Pb5Hg2S6Se (Imm2)

This crystal was built from Cd5Hg2S6Se (Imm2; itself made from CdS by substitution) by replacing Cd by Pb.

How was it computed?
The geometry is from HSE06 (our DFT code, 420 eV cutoff) under symmetry constraints. Single-point runs followed with G0W0@r2SCAN (VASP).

Computing times, on virtual CPUs of a shared AMD EPYC server
Method | k-points | One run
HSE06 (our DFT code) | 5×5×5 | 83 s on 12 CPUs
r2SCAN (our DFT code) | 6×6×6 | 2.4 min on 2 CPUs
mTASK (VASP) | 6×6×6 | not given
r2SCAN (our DFT code, second run) | 6×6×6 | 74 s on 2 CPUs
G0W0@r2SCAN (VASP) | 2×2×2 | not given
One run is the wall time to compute the 14-atom cell from scratch, at fixed geometry with those k-points, plus any analysis of its bands, orbitals and charges, which differs between methods. Semilocal runs correct the energies, forces and stresses of HSE06 (our DFT code) for a coarse k-mesh, and a single run's time leaves them out.

A machine-learned potential finds that this structure, once disturbed, distorts and gains at least 116 meV per atom. The G0W0@r2SCAN k-mesh misses a band edge, which was reached by a step of 0.23 eV along the r2SCAN bands. Spin-orbit coupling is left out of the properties listed below, though the crystal holds Hg and Pb. The formation energy's elemental references include the S8 molecule.

Where are the atoms?
data_Pb5Hg2S6Se
_symmetry_space_group_name_H-M 'Imm2'
_symmetry_Int_Tables_number 44
_cell_length_a 4.422
_cell_length_b 4.552
_cell_length_c 46.344
_cell_angle_alpha 90
_cell_angle_beta 90
_cell_angle_gamma 90
loop_
_atom_site_label
_atom_site_fract_x
_atom_site_fract_y
_atom_site_fract_z
S1 0.5 0 0.3959
S2 0 0.5 0.3199
S3 0.5 0 0.2441
S4 0.5 0 0.1043
S5 0 0.5 0.0474
S6 0 0.5 0.4718
Se1 0 0.5 0.1649
Pb1 0 0 0.0104
Pb2 0 0 0.4343
Pb3 0 0 0.8584
Pb4 0 0 0.2824
Pb5 0 0 0.7065
Hg1 0 0 0.1334
Hg2 0 0 0.5763

What does the calculation predict?
Property | HSE06 | G0W0@r2SCAN
Band gap (eV) | 1.27 | 0.95
Formation energy (eV/atom) | −0.316 | n/a
Volume per atom (Å³) | 33.32 | n/a

In HSE06 the gap is indirect. The hybrid DD-r2SCANH+SOC in our DFT code has no result, as it needs a permittivity, and no sound one was reached.

What is known of its stability?
At 0 K, the machine-learned potential PET-OMat-S finds it unstable, with imaginary vibration at the zone centre (down to 29i cm⁻¹).